Hf4TiS5Se5 (P3m1)

This crystal was modelled from Hf4ZrS5Se5 (P3m1; itself made from HfSe2 by substitution) by replacing Zr by Ti.

How was it computed?
r2SCAN+D3(BJ): meta-GGA DFT (our DFT code), gave the structure
r2SCANh: hybrid DFT (VASP), at the r2SCAN+D3(BJ) geometry
rVV10: plane-wave DFT (our DFT code), relaxed for itself

Computing times, on virtual CPUs of a shared AMD EPYC server
Method | k-points | One run
r2SCAN+D3(BJ) (our DFT code) | 8×8×1 | 68 s on 1 CPU
r2SCAN+D3(BJ) (VASP) | 8×8×1 | not given
rVV10 (our DFT code) | 8×8×1 | 48 s on 1 CPU
r2SCANh (VASP) | 4×4×1 | not given
One run is the wall time to compute the 15-atom cell from scratch, at fixed geometry with those k-points, plus any analysis of its bands, orbitals and charges, which differs between methods.

The formation energy's elemental references include the S8 molecule. r2SCANh is a global hybrid on r2SCAN.

What does the calculation predict?
Method | Band gap (eV) | Formation energy (eV/atom) | Volume per atom (Å³)
r2SCAN+D3(BJ) | 0.19 | −1.651 | 23.15
r2SCANh | 0.86 | n/a | n/a
rVV10 | 0.04 | −1.428 | 23.65

The r2SCAN+D3(BJ) gap is so narrow that the bands may be crossed or inverted. The hybrid HSE06+D3 in the program VASP has no result, as it failed a test of convergence.

What is known of its stability?
At 0 K, the machine-learned potential SevenNet-0+D3(BJ) finds no imaginary vibration in a supercell of 60 atoms.

Where are the atoms?
The crystal is trigonal (P3m1). Its primitive cell in extended XYZ format, in Å:
15
Lattice="3.6537 0 0 -1.8269 3.1642 0 0 0 30.0419" pbc="T T T"
S 0 2.109 1.479
S 1.827 1.055 10.763
S 1.827 1.055 16.582
S 0 2.109 13.613
S 1.827 1.055 22.378
Se 1.827 1.055 4.523
Se 0 2.109 7.717
Se 0 2.109 19.348
Se 1.827 1.055 28.501
Se 0 2.109 25.399
Ti 0 0 17.826
Hf 0 0 0.077
Hf 0 0 6.12
Hf 0 0 12.188
Hf 0 0 23.78